Computed properties of CdMgZn4Te6 (Cm)

CdMgZn4Te6 was modelled from CdZn5Te6 (Cm; itself made from ZnTe by substitution) by replacing 20% of the Zn by Mg in an ordered pattern.

Structure relaxed by r2SCAN in the program VASP. Also run on that structure: the hybrid HSE06@PBE (GPAW). Relaxed separately: PBEsol (VASP).

Computing times, on virtual CPUs of a shared Intel Xeon server
Method | k-points | One run
r2SCAN (VASP) | 6×4×6 | not given
r2SCAN (GPAW) | 6×4×6 | 21 min on 8 CPUs
PBEsol (VASP) | 6×4×6 | not given
mBJ (VASP) | 6×4×6 | not given
HSE06@PBE (GPAW) | 3×2×3 | 9.2 min on 4 CPUs
One run is the wall time to compute the 12-atom cell from scratch, at fixed geometry with those k-points, plus any analysis of its bands, orbitals and charges, which differs between methods.

Spin-orbit coupling is left out of the properties listed below, though the crystal holds Te.

Monoclinic, Cm (No. 8), with a = 22.922 Å, b = 4.394 Å, c = 7.262 Å, β = 90.1°
Mg 2a (0.8917, 0, 0.997)
Zn 2a (0.4463, 0, 0.502), 2a (0.7782, 0, 0.498), 2a (0.5551, 0, 0.001), 2a (0.1092, 0, 0.501)
Cd 2a (0.2192, 0, 0.995)
Te 2a (0.8894, 0, 0.614), 2a (0.4488, 0, 0.136), 2a (0.2213, 0, 0.607), 2a (0.7800, 0, 0.135), 2a (0.5559, 0, 0.632), 2a (0.1051, 0, 0.133)

Property | r2SCAN | HSE06@PBE | PBEsol
Band gap (eV) | 1.62 | 1.89 | 1.07
Formation energy (eV/atom) | −0.628 | n/a | −0.447
Volume per atom (Å³) | 30.47 | n/a | 29.84
Harmonic-mean electron mass (m_e) | 0.127 | n/a | 0.095
Harmonic-mean hole mass (m_e) | 0.34 | n/a | 0.26

In r2SCAN the gap is direct; the valence edge is mainly Te p; the conduction edge is mainly Zn s and Te s.

At 0 K, the machine-learned potential SevenNet-l3i5+D3(BJ) finds no imaginary vibration in a supercell of 24 atoms. Its r2SCAN energy of mixing from CdZn5Te6 and CdMg5Te6 in the Cm structure is +10 meV/atom.